Triclinic W4Sn2TeS7Se4 from first principles

This crystal was derived from W2SnS4Se2 (Cm; itself made from WS2 by substitution) by replacing 12.5% of the S by Te in an ordered pattern.

The geometry is from rev-vdW-DF2 (VASP, 450 eV cutoff). Single-point runs followed with r2SCAN+rVV10 (VASP).

Computing times, on virtual CPUs of a shared Intel Xeon server
Method | k-points | One run
rev-vdW-DF2 (VASP) | 6×5×4 | 3.1 min on 16 CPUs
r2SCAN+rVV10 (VASP) | 6×5×4 | 9.5 min on 16 CPUs
One run is the wall time to compute the 18-atom cell from scratch, at fixed geometry with those k-points, plus any analysis of its bands, orbitals and charges, which differs between methods.

The formation energy's elemental references include the S8 molecule. The density of states is a broadened average over interpolated bands, and can be 20% or more from the value at the Fermi level itself.

The crystal is triclinic (P1). Its primitive cell in fractional coordinates:
a, b, c = 6.634, 7.272, 9.556 Å; α, β, γ = 109.97°, 80.76°, 116.56°
Te 0.7619 0.3115 0.5916
S 0.2393 0.2562 0.5664
S 0.0157 0.7504 0.4581
S 0.5189 0.7597 0.4594
S 0.3338 0.7551 0.1726
S 0.8362 0.7541 0.172
S 0.8689 0.2354 0.9704
S 0.3684 0.2364 0.9705
Se 0.0689 0.2801 0.2774
Se 0.5685 0.2813 0.2791
Se 0.1446 0.7232 0.8628
Se 0.639 0.7222 0.8623
Sn 0.8333 0.9826 0.6721
Sn 0.3253 0.9865 0.673
W 0.6728 0.0002 0.3144
W 0.1735 0.0061 0.321
W 0.9897 0.9966 0.0252
W 0.491 0.9992 0.0265

Property | Method and value
Formation energy (eV/atom) | rev-vdW-DF2 gives −0.447
Volume per atom (Å³) | rev-vdW-DF2 gives 21.53
Density of states within 0.4 eV of E_F (states/eV per atom) | rev-vdW-DF2 gives 0.28, r2SCAN+rVV10 gives 0.24

It has no band gap in rev-vdW-DF2, and the states at the Fermi level are mainly W d and S p.